Crystal record: Ba3MnRhO6 (C2/c)

The starting structure is that of Sr3CuRhO6 (C2/c), with Cu replaced by Mn, and Sr replaced by Ba.

Method
VASP relaxed the atoms and the lattice in PBE+U, with PBE PAW potentials (O, Mn_pv, Rh_pv, Ba_sv_GW), a 520 eV cutoff, Gaussian smearing of 0.05 eV, U = 3.9 eV on Mn d and 3×3×3 k-points along the computed cell's own vectors. r2SCAN was run once at that geometry, with no U, from the same starting spins. The spins are collinear and spin–orbit coupling is left out, so no moment has an orbital part. An atom's moment is the part within a sphere round it, so the atoms' moments needn't add up to the cell's. In a test, such moments on V to Ni lay typically 0.2 to 0.4 μB from measured ordered moments. In a test, a search of spin orders like the one below ended with antiparallel spins for three in four known antiferromagnets, and with parallel ones for seven in eight ferromagnets.

Computing times, on virtual CPUs of a shared Intel Xeon server
Method | k-points | Work | Runs | Total CPU time
PBE+U (VASP) | 3×3×3 | 1 cell of 22 atoms, relaxed | 6 | 2.1 h
r2SCAN (VASP) | 3×3×3 | 1 cell of 22 atoms, fixed geometry | 1 | 49 min
A total includes any relaxation, mostly from another method's geometry, and further runs for band edges, spin states, other properties or references, whose cells and meshes can differ.

The PBE+U formation energy is against the pure elements, each relaxed by the same method but with no U on Mn. It includes the fitted corrections of Wang et al. (2021) that the Materials Project uses: −0.687 eV for each O and −1.668 eV for each Mn. In a test on known compounds, such values lay typically 0.05 eV per atom from measured enthalpies, and over 0.18 in one case of ten. It doesn't show whether the crystal is stable against other compounds.

Results
Property | Method and value
Net spin moment of the 22-atom cell | PBE+U gives 0.00 μB, r2SCAN gives 0.00 μB
Formation energy | PBE+U gives −2.446 eV/atom
Volume | PBE+U gives 15.61 Å³ per atom

In PBE+U the state given has antiparallel spins that cancel, and a gap at the computed k-points. Its spins started with sizes of 5 μB on Mn. The crystal was first relaxed from a start with parallel spins, and one other pattern of signs was then tried at that geometry. That lay 5 meV per atom of Mn below the first state, so it was relaxed in its turn and is the one given. The first had parallel spins, with a net moment of 8.00 μB for this cell. So small a difference leaves the true order open. The relaxation kept the symmetry of the atoms and their starting spins. Any distortions of under 0.02 Å were then averaged out.

Structure
The crystal is monoclinic (C2/c). Its 22-atom cell in fractional coordinates:
a, b, c = 7.033, 7.033, 6.974 Å; α, β, γ = 93.25°, 93.25°, 92.89°
O 0.7216 0.3909 0.0215
O 0.6091 0.2784 0.4785
O 0.2784 0.6091 0.9785
O 0.3909 0.7216 0.5215
O 0.9498 0.7803 0.0881
O 0.2197 0.0502 0.4119
O 0.0502 0.2197 0.9119
O 0.7803 0.9498 0.5881
O 0.8912 0.5088 0.7169
O 0.4912 0.1088 0.7831
O 0.5088 0.8912 0.2169
O 0.1088 0.4912 0.2831
Mn 0.2715 0.7285 0.25
Mn 0.7285 0.2715 0.75
Rh 0 0.5 0
Rh 0.5 0 0.5
Ba 0.8925 0.1075 0.25
Ba 0.1075 0.8925 0.75
Ba 0.2454 0.3845 0.6236
Ba 0.6155 0.7546 0.8764
Ba 0.7546 0.6155 0.3764
Ba 0.3845 0.2454 0.1236

Spin moments in μB, in the same order of atoms:
PBE+U: 0.02 0.02 −0.02 −0.02 0.03 0.03 −0.03 −0.03 0.04 0.04 −0.04 −0.04 3.98 −3.98 0.00 0.00 0.00 0.00 0.00 0.00 0.00 0.00
r2SCAN: 0.00 0.00 0.00 0.00 0.04 0.04 −0.04 −0.04 0.01 0.01 −0.01 −0.01 3.76 −3.76 0.00 0.00 0.00 0.00 0.00 0.00 0.00 0.00